Relaxed structures: Nb2OC

In Nb2OC, a fraction x of the C atoms was replaced by Si. Every composition used one cell of 12 atoms with 3 of these sites, and the atoms and the lattice relaxed.

Nb2OSi (C2), relaxed in PBEsol:
{"group": "C2", "cell": {"a": 4.381, "b": 11.474, "c": 2.817, "beta": 129.99}, "sites": [["Nb", "2a", 0, 0.5139, 0], ["Nb", "2b", 0, 0.229, 0.5], ["O", "2a", 0, 0.079, 0], ["Si", "2b", 0, 0.8434, 0.5]]}
